Relaxed structures: KGeNO

Films of KGeNO with (100) faces were cut to different thicknesses. Each has the bulk's composition, and bare surfaces. The in-plane lattice was held at the bulk's, and all atoms relaxed.

KGeNO (Pca21), relaxed in HSE06:
{"group": "Pca2_1", "cell": {"a": 5.746, "b": 8.113, "c": 5.228}, "sites": [["Ge", "4a", 0.0908, 0.5941, 0.0299], ["K", "4a", 0.0438, 0.1378, 0.9993], ["N", "4a", 0.1269, 0.5415, 0.3748], ["O", "4a", 0.0282, 0.802, 0.9958]]}

KGeNO (Pca21), relaxed in PBEsol:
{"group": "Pca2_1", "cell": {"a": 5.741, "b": 8.067, "c": 5.228}, "sites": [["Ge", "4a", 0.0894, 0.5961, 0.03], ["K", "4a", 0.0446, 0.1378, 0.999], ["N", "4a", 0.1264, 0.5438, 0.376], ["O", "4a", 0.0256, 0.8063, 0.9948]]}

KGeNO (Pca21), relaxed in r2SCAN:
{"group": "Pca2_1", "cell": {"a": 5.744, "b": 8.073, "c": 5.229}, "sites": [["Ge", "4a", 0.091, 0.5949, 0.0298], ["K", "4a", 0.0461, 0.1372, 0.9996], ["N", "4a", 0.127, 0.5414, 0.3745], ["O", "4a", 0.0295, 0.8044, 0.996]]}

KGeNO (Pca21), relaxed in r2SCAN+rVV10:
{"group": "Pca2_1", "cell": {"a": 5.723, "b": 8.029, "c": 5.215}, "sites": [["Ge", "4a", 0.0906, 0.5956, 0.0299], ["K", "4a", 0.0475, 0.1367, 0.9996], ["N", "4a", 0.1269, 0.5417, 0.3746], ["O", "4a", 0.0292, 0.8061, 0.9957]]}

The (100) surface of KGeNO (Pca21), 5.7 Å film, relaxed in HSE06:
16
Lattice="8.1162 0 0 0 5.228 0 0 0 17.3221" pbc="T T F"
K 1.043 0.015 6.028
N 3.625 0.628 6.529
O 1.666 2.793 6.544
Ge 3.229 2.275 6.964
K 7.17 2.627 7.296
O 6.515 0.017 7.392
Ge 4.809 5.103 7.676
N 4.407 3.273 7.915
N 4.407 0.659 9.407
Ge 4.809 2.489 9.646
O 6.515 2.631 9.93
K 7.17 0.013 10.026
Ge 3.229 4.889 10.358
O 1.666 0.179 10.778
N 3.625 3.242 10.793
K 1.043 2.629 11.294

The (100) surface of KGeNO (Pca21), 5.7 Å film, relaxed in PBEsol:
16
Lattice="8.0669 0 0 0 5.2282 0 0 0 17.3221" pbc="T T F"
K 1.011 0.015 6.104
N 3.585 0.612 6.525
O 1.62 2.792 6.571
Ge 3.2 2.273 6.975
K 7.12 2.633 7.303
O 6.518 0.029 7.39
Ge 4.799 5.11 7.671
N 4.414 3.269 7.905
N 4.414 0.655 9.417
Ge 4.799 2.496 9.651
O 6.518 2.643 9.932
K 7.12 0.019 10.02
Ge 3.2 4.887 10.347
O 1.62 0.178 10.751
N 3.585 3.226 10.797
K 1.011 2.63 11.219

The (100) surface of KGeNO (Pca21), 5.7 Å film, relaxed in r2SCAN:
16
Lattice="8.0718 0 0 0 5.2295 0 0 0 17.3221" pbc="T T F"
K 0.992 0.025 6.089
N 3.597 0.617 6.533
O 1.642 2.796 6.562
Ge 3.212 2.274 6.965
K 7.135 2.63 7.288
O 6.506 0.023 7.393
Ge 4.796 5.104 7.676
N 4.407 3.268 7.908
N 4.407 0.654 9.414
Ge 4.796 2.489 9.646
O 6.506 2.637 9.93
K 7.135 0.015 10.034
Ge 3.212 4.889 10.357
O 1.642 0.181 10.76
N 3.597 3.232 10.789
K 0.992 2.64 11.233

The (100) surface of KGeNO (Pca21), 5.7 Å film, relaxed in r2SCAN+rVV10:
16
Lattice="8.0296 0 0 0 5.2153 0 0 0 17.3221" pbc="T T F"
K 0.968 0.028 6.119
N 3.578 0.612 6.533
O 1.621 2.791 6.586
Ge 3.193 2.266 6.974
K 7.1 2.622 7.293
O 6.488 0.024 7.393
Ge 4.779 5.09 7.676
N 4.392 3.258 7.911
N 4.392 0.65 9.411
Ge 4.779 2.482 9.647
O 6.488 2.631 9.929
K 7.1 0.015 10.029
Ge 3.193 4.874 10.348
O 1.621 0.183 10.736
N 3.578 3.219 10.789
K 0.968 2.636 11.203

The (100) surface of KGeNO (Pca21), 8.6 Å film, relaxed in HSE06:
24
Lattice="8.1162 0 0 0 5.228 0 0 0 20.1929" pbc="T T F"
N 3.686 0.657 6.509
K 6.927 2.585 6.759
Ge 3.22 2.237 7.085
O 1.575 2.665 7.07
K 1.058 5.178 7.236
O 6.531 0.006 7.432
Ge 4.824 5.132 7.715
N 4.42 3.3 7.954
N 4.437 0.697 9.397
Ge 4.854 2.502 9.624
K 1.043 2.67 9.953
O 6.517 2.697 10.031
O 1.599 0.083 10.162
K 7.073 0.056 10.239
Ge 3.262 5.116 10.568
N 3.679 3.311 10.795
N 3.696 0.686 12.239
Ge 3.292 2.518 12.478
O 1.585 2.62 12.761
K 7.058 2.564 12.957
O 6.541 0.051 13.123
Ge 4.896 4.851 13.108
K 1.189 5.199 13.433
N 4.43 3.271 13.684

The (100) surface of KGeNO (Pca21), 8.6 Å film, relaxed in PBEsol:
24
Lattice="8.0669 0 0 0 5.2282 0 0 0 20.1929" pbc="T T F"
N 3.644 0.638 6.498
K 6.905 2.592 6.788
Ge 3.196 2.231 7.095
O 1.538 2.662 7.106
K 1.067 5.174 7.301
O 6.532 0.019 7.442
Ge 4.812 5.139 7.709
N 4.425 3.297 7.945
N 4.424 0.697 9.402
Ge 4.84 2.508 9.63
K 1.048 2.669 9.95
O 6.513 2.7 10.047
O 1.554 0.086 10.146
K 7.019 0.055 10.243
Ge 3.226 5.122 10.563
N 3.643 3.311 10.791
N 3.642 0.683 12.248
Ge 3.255 2.524 12.484
O 1.535 2.634 12.751
K 7 2.56 12.892
O 6.529 0.048 13.087
Ge 4.871 4.845 13.098
K 1.162 5.206 13.405
N 4.423 3.252 13.695

The (100) surface of KGeNO (Pca21), 8.6 Å film, relaxed in r2SCAN:
24
Lattice="8.0718 0 0 0 5.2295 0 0 0 20.1929" pbc="T T F"
N 3.663 0.649 6.503
K 6.904 2.589 6.763
Ge 3.202 2.24 7.07
O 1.55 2.66 7.074
K 1.057 5.178 7.306
O 6.519 0.011 7.454
Ge 4.806 5.136 7.717
N 4.4 3.304 7.949
N 4.416 0.697 9.401
Ge 4.831 2.504 9.62
K 1.041 2.669 9.931
O 6.498 2.698 10.025
O 1.573 0.083 10.168
K 7.031 0.055 10.262
Ge 3.24 5.119 10.573
N 3.656 3.312 10.791
N 3.672 0.689 12.244
Ge 3.265 2.521 12.475
O 1.553 2.625 12.739
K 7.015 2.563 12.886
O 6.522 0.045 13.119
Ge 4.87 4.854 13.123
K 1.168 5.203 13.43
N 4.409 3.264 13.69

The (100) surface of KGeNO (Pca21), 8.6 Å film, relaxed in r2SCAN+rVV10:
24
Lattice="8.0296 0 0 0 5.2153 0 0 0 20.1929" pbc="T T F"
N 3.646 0.645 6.5
K 6.876 2.582 6.776
Ge 3.182 2.232 7.074
O 1.53 2.648 7.099
K 1.057 5.161 7.358
O 6.498 0.013 7.471
Ge 4.785 5.124 7.72
N 4.378 3.297 7.953
N 4.387 0.699 9.399
Ge 4.81 2.499 9.62
K 1.04 2.66 9.925
O 6.477 2.689 10.022
O 1.553 0.082 10.171
K 6.99 0.053 10.268
Ge 3.22 5.107 10.573
N 3.643 3.307 10.794
N 3.652 0.689 12.24
Ge 3.245 2.516 12.473
O 1.532 2.621 12.722
K 6.973 2.554 12.835
O 6.499 0.041 13.094
Ge 4.847 4.84 13.119
K 1.153 5.189 13.416
N 4.384 3.253 13.693

The (100) surface of KGeNO (Pca21), 11.5 Å film, relaxed in HSE06:
32
Lattice="8.1162 0 0 0 5.228 0 0 0 23.0636" pbc="T T F"
N 3.68 0.643 6.505
K 6.927 2.573 6.772
Ge 3.219 2.224 7.081
O 1.573 2.651 7.074
K 1.051 5.166 7.232
O 6.528 5.215 7.413
Ge 4.824 5.12 7.708
N 4.407 3.292 7.956
N 4.449 0.688 9.388
Ge 4.878 2.487 9.609
K 1.091 2.664 9.91
O 6.555 2.678 9.959
O 1.642 0.069 10.234
K 7.048 0.037 10.27
Ge 3.324 5.111 10.612
N 3.736 3.301 10.816
N 3.736 0.687 12.248
Ge 3.324 2.497 12.452
O 1.642 2.683 12.829
K 7.048 2.651 12.794
O 6.555 0.064 13.105
K 1.091 0.05 13.153
Ge 4.878 5.101 13.454
N 4.449 3.302 13.676
N 4.407 0.678 15.107
Ge 4.824 2.506 15.356
O 6.528 2.601 15.651
K 1.051 2.552 15.831
O 1.573 0.037 15.99
Ge 3.219 4.838 15.983
K 6.927 5.187 16.291
N 3.68 3.257 16.558

The (100) surface of KGeNO (Pca21), 11.5 Å film, relaxed in PBEsol:
32
Lattice="8.0669 0 0 0 5.2282 0 0 0 23.0636" pbc="T T F"
N 3.636 0.623 6.494
K 6.902 2.578 6.798
Ge 3.191 2.216 7.092
O 1.532 2.646 7.116
K 1.062 5.16 7.322
O 6.528 0 7.425
Ge 4.81 5.125 7.701
N 4.408 3.289 7.949
N 4.429 0.687 9.391
Ge 4.858 2.492 9.616
K 1.083 2.663 9.915
O 6.543 2.685 9.981
O 1.591 0.073 10.224
K 6.992 0.041 10.282
Ge 3.284 5.116 10.606
N 3.687 3.298 10.81
N 3.687 0.684 12.253
Ge 3.284 2.502 12.458
O 1.591 2.687 12.84
K 6.992 2.655 12.781
K 1.083 0.049 13.148
O 6.543 0.071 13.083
Ge 4.858 5.106 13.447
N 4.429 3.302 13.672
N 4.408 0.675 15.115
Ge 4.81 2.511 15.362
O 6.528 2.614 15.639
K 1.062 2.546 15.741
O 1.532 0.031 15.947
Ge 3.191 4.83 15.972
K 6.902 5.193 16.266
N 3.636 3.238 16.57

The (100) surface of KGeNO (Pca21), 11.5 Å film, relaxed in r2SCAN:
32
Lattice="8.0718 0 0 0 5.2295 0 0 0 23.0636" pbc="T T F"
N 3.655 0.636 6.499
K 6.903 2.576 6.769
Ge 3.196 2.227 7.066
O 1.544 2.646 7.082
K 1.053 5.165 7.331
O 6.515 5.221 7.436
Ge 4.805 5.125 7.71
N 4.383 3.297 7.953
N 4.424 0.688 9.391
Ge 4.853 2.489 9.605
K 1.083 2.662 9.9
O 6.534 2.681 9.954
O 1.612 0.068 10.238
K 7.006 0.037 10.294
Ge 3.299 5.113 10.613
N 3.71 3.302 10.814
N 3.71 0.687 12.25
Ge 3.299 2.498 12.45
O 1.612 2.683 12.826
K 7.006 2.652 12.769
O 6.534 0.066 13.11
K 1.083 0.047 13.164
Ge 4.853 5.103 13.459
N 4.424 3.303 13.672
N 4.383 0.682 15.111
Ge 4.805 2.51 15.354
O 6.515 2.607 15.628
K 1.053 2.55 15.733
O 1.544 0.031 15.982
Ge 3.196 4.841 15.997
K 6.903 5.19 16.295
N 3.655 3.251 16.565

The (100) surface of KGeNO (Pca21), 11.5 Å film, relaxed in r2SCAN+rVV10:
32
Lattice="8.0296 0 0 0 5.2153 0 0 0 23.0636" pbc="T T F"
N 3.641 0.632 6.499
K 6.877 2.568 6.784
Ge 3.179 2.218 7.076
O 1.526 2.633 7.114
K 1.056 5.147 7.4
O 6.497 5.21 7.463
Ge 4.786 5.112 7.716
N 4.364 3.289 7.96
N 4.392 0.69 9.392
Ge 4.829 2.484 9.61
K 1.072 2.652 9.907
O 6.507 2.673 9.964
O 1.587 0.068 10.245
K 6.963 0.037 10.312
Ge 3.274 5.101 10.615
N 3.687 3.295 10.816
N 3.687 0.687 12.248
Ge 3.274 2.494 12.448
K 6.963 2.645 12.752
O 1.587 2.675 12.818
O 6.507 0.066 13.099
K 1.072 0.045 13.157
Ge 4.829 5.092 13.454
N 4.392 3.298 13.671
N 4.364 0.682 15.104
Ge 4.786 2.504 15.347
O 6.497 2.603 15.601
K 1.056 2.54 15.664
O 1.526 0.025 15.949
Ge 3.179 4.826 15.988
K 6.877 5.176 16.279
N 3.641 3.24 16.564

The (100) surface of KGeNO (Pca21), 14.4 Å film, relaxed in HSE06:
40
Lattice="8.1162 0 0 0 5.228 0 0 0 25.9344" pbc="T T F"
N 3.69 0.637 6.504
K 6.931 2.564 6.766
Ge 3.224 2.218 7.075
O 1.578 2.644 7.062
K 1.059 5.158 7.24
O 6.535 5.206 7.418
Ge 4.83 5.113 7.71
N 4.408 3.286 7.958
N 4.454 0.68 9.39
Ge 4.877 2.479 9.609
K 1.092 2.654 9.896
O 6.554 2.671 9.962
O 1.642 0.055 10.204
K 7.05 0.03 10.28
Ge 3.319 5.103 10.606
N 3.741 3.295 10.821
N 3.711 0.679 12.243
Ge 3.299 2.486 12.444
K 6.999 2.652 12.734
O 1.609 2.674 12.788
O 6.507 0.06 13.146
K 1.118 0.038 13.2
Ge 4.817 5.1 13.491
N 4.405 3.293 13.691
N 4.375 0.681 15.114
Ge 4.797 2.489 15.329
K 1.066 2.644 15.655
O 6.474 2.669 15.731
K 7.024 0.04 16.038
O 1.562 0.057 15.973
Ge 3.239 5.093 16.325
N 3.663 3.294 16.544
N 3.708 0.672 17.977
Ge 3.286 2.499 18.224
O 1.581 2.592 18.517
K 7.057 2.544 18.695
O 6.538 0.03 18.873
Ge 4.892 4.832 18.859
K 1.185 5.178 19.168
N 4.426 3.251 19.431

The (100) surface of KGeNO (Pca21), 14.4 Å film, relaxed in PBEsol:
40
Lattice="8.0669 0 0 0 5.2282 0 0 0 25.9344" pbc="T T F"
N 3.644 0.616 6.495
K 6.906 2.57 6.799
Ge 3.196 2.208 7.089
O 1.537 2.638 7.106
K 1.067 5.152 7.32
O 6.534 5.218 7.429
Ge 4.816 5.118 7.704
N 4.41 3.282 7.952
N 4.436 0.678 9.395
Ge 4.86 2.483 9.617
K 1.088 2.653 9.904
O 6.545 2.677 9.983
O 1.592 0.059 10.196
K 6.996 0.033 10.297
Ge 3.28 5.107 10.601
N 3.696 3.293 10.817
N 3.668 0.676 12.248
Ge 3.264 2.49 12.452
K 6.958 2.656 12.731
O 1.565 2.683 12.801
O 6.502 0.069 13.133
K 1.109 0.042 13.203
Ge 4.802 5.104 13.483
N 4.399 3.29 13.686
N 4.371 0.679 15.118
Ge 4.787 2.493 15.334
K 1.071 2.647 15.637
O 6.475 2.673 15.738
K 6.979 0.038 16.03
O 1.522 0.063 15.952
Ge 3.207 5.097 16.317
N 3.63 3.292 16.539
N 3.657 0.668 17.983
Ge 3.251 2.504 18.23
O 1.533 2.604 18.505
K 7 2.538 18.615
O 6.53 0.024 18.829
Ge 4.871 4.822 18.846
K 1.161 5.184 19.135
N 4.423 3.23 19.439

The (100) surface of KGeNO (Pca21), 14.4 Å film, relaxed in r2SCAN:
40
Lattice="8.0718 0 0 0 5.2295 0 0 0 25.9344" pbc="T T F"
N 3.665 0.63 6.498
K 6.907 2.567 6.77
Ge 3.202 2.22 7.061
O 1.55 2.638 7.068
K 1.059 5.157 7.325
O 6.521 5.212 7.441
Ge 4.811 5.118 7.712
N 4.384 3.291 7.955
N 4.43 0.68 9.394
Ge 4.854 2.481 9.605
K 1.086 2.652 9.886
O 6.535 2.673 9.954
O 1.613 0.054 10.21
K 7.009 0.03 10.308
Ge 3.295 5.105 10.608
N 3.719 3.297 10.82
N 3.689 0.68 12.245
Ge 3.276 2.488 12.442
K 6.966 2.652 12.721
O 1.582 2.676 12.782
K 1.106 0.038 13.213
O 6.49 0.061 13.153
Ge 4.796 5.103 13.492
N 4.383 3.295 13.69
N 4.353 0.683 15.115
Ge 4.777 2.491 15.327
K 1.063 2.644 15.627
O 6.459 2.669 15.724
K 6.986 0.037 16.049
O 1.537 0.058 15.98
Ge 3.218 5.096 16.329
N 3.642 3.295 16.541
N 3.688 0.676 17.98
Ge 3.261 2.503 18.222
O 1.551 2.597 18.494
K 7.013 2.542 18.609
O 6.522 0.024 18.866
Ge 4.869 4.835 18.873
K 1.165 5.182 19.165
N 4.407 3.244 19.436

The (100) surface of KGeNO (Pca21), 14.4 Å film, relaxed in r2SCAN+rVV10:
40
Lattice="8.0296 0 0 0 5.2153 0 0 0 25.9344" pbc="T T F"
N 3.653 0.625 6.503
K 6.882 2.559 6.792
Ge 3.186 2.211 7.076
O 1.534 2.624 7.106
K 1.063 5.139 7.396
O 6.505 5.2 7.474
Ge 4.793 5.104 7.725
N 4.366 3.283 7.967
N 4.398 0.682 9.4
Ge 4.83 2.476 9.616
K 1.074 2.643 9.897
O 6.509 2.666 9.972
O 1.586 0.055 10.227
K 6.965 0.029 10.336
Ge 3.269 5.093 10.614
N 3.694 3.29 10.826
N 3.669 0.68 12.247
Ge 3.254 2.483 12.446
K 6.934 2.646 12.719
O 1.561 2.67 12.785
O 6.469 0.063 13.149
K 1.096 0.038 13.215
Ge 4.776 5.091 13.489
N 4.361 3.288 13.688
N 4.336 0.683 15.109
Ge 4.76 2.486 15.32
K 1.065 2.637 15.598
O 6.443 2.662 15.708
K 6.956 0.035 16.037
O 1.521 0.058 15.962
Ge 3.199 5.084 16.319
N 3.632 3.289 16.535
N 3.663 0.675 17.967
Ge 3.236 2.497 18.21
K 6.967 2.531 18.539
O 1.525 2.593 18.46
O 6.496 0.017 18.828
Ge 4.843 4.818 18.858
K 1.147 5.167 19.142
N 4.377 3.233 19.431
